Relaxed structures: HfTiO4

In HfTiO4 at 20 GPa, every Ti atom was replaced by Si, V or Zr. Each began in the structure of HfTiO4, and the atoms and the lattice relaxed at 20 GPa within its symmetry.

HfSiO4 (P-4m2), at 20 GPa, relaxed in PBE (VASP):
{"group": "P-4m2", "cell": {"a": 3.273, "c": 5.189}, "sites": [["Hf", "1c", 0.5, 0.5, 0.5], ["O", "2g", 0, 0.5, 0.1485], ["O", "2g", 0, 0.5, 0.6962], ["Si", "1a", 0, 0, 0]]}

HfVO4 (P-4m2), at 20 GPa, spin-polarized, relaxed in PBE (VASP) (doubtful):
{"group": "P-4m2", "cell": {"a": 3.402, "c": 4.908}, "sites": [["Hf", "1c", 0.5, 0.5, 0.5], ["O", "2g", 0, 0.5, 0.1907], ["O", "2g", 0, 0.5, 0.716], ["V", "1a", 0, 0, 0]]}

HfZrO4 (P-4m2), at 20 GPa, relaxed in PBE (VASP):
{"group": "P-4m2", "cell": {"a": 3.519, "c": 5.028}, "sites": [["Hf", "1c", 0.5, 0.5, 0.5], ["O", "2g", 0, 0.5, 0.2177], ["O", "2g", 0, 0.5, 0.7139], ["Zr", "1a", 0, 0, 0]]}
